Monoclinic SnPb3CGe3 from first principles

This crystal was derived from SnSi3CGe3 (Cm; itself made from SiGe by substitution) by replacing Si by Pb.

We optimised the atoms and lattice with plane-wave r2SCAN in VASP, keeping the symmetry. For comparison we relaxed it with PBE (GPAW) and the machine-learned potential SevenNet-0.

Computing times, on virtual CPUs of a shared server
Method | k-points | One run
r2SCAN (VASP) | 8×8×7 | not given
r2SCAN (GPAW) | 8×8×7 | 13 min on 8 CPUs
PBE (GPAW) | 8×8×7 | 3.1 min on 8 CPUs
SCAN (VASP) | 8×8×7 | not given
SevenNet-0 | n/a | under 1 s on 1 CPU
One run is the wall time to compute the 8-atom cell from scratch, at fixed geometry with those k-points, plus any analysis of its bands, orbitals and charges, which differs between methods.

The density of states is a broadened average over interpolated bands, and can be 20% or more from the value at the Fermi level itself. The orbitals' densities at the program's own Fermi level add up to more than the r2SCAN density of states. Two such values in three are over 10% too low, and some by half. The formation energy's elemental references include diamond-cubic C.

The crystal is monoclinic, Cm (No. 8), with a = 8.528 Å, b = 8.577 Å, c = 7.329 Å, β = 125.4°. Its sites are C 2a (0.121, 0, 0.755); Pb 4b (0.010, 0.220, 0.521), 2a (0.461, 0, 0.984); Ge 4b (0.123, 0.242, 0.244), 2a (0.633, 0, 0.755); Sn 2a (0.020, 0, 0.975).

At 0 K, SevenNet-0 finds no imaginary vibration in a supercell of 64 atoms. In r2SCAN it is unstable against its elements.

Method | Formation energy (eV/atom) | Volume per atom (Å³) | Bulk modulus (GPa) | Density of states at E_F (states/eV per atom)
r2SCAN | 0.503 | 27.33 | n/a | 0.10
PBE | 0.509 | 28.26 | n/a | 0.16
SevenNet-0 | 0.563 | 28.92 | 45 | n/a

It has no band gap in r2SCAN.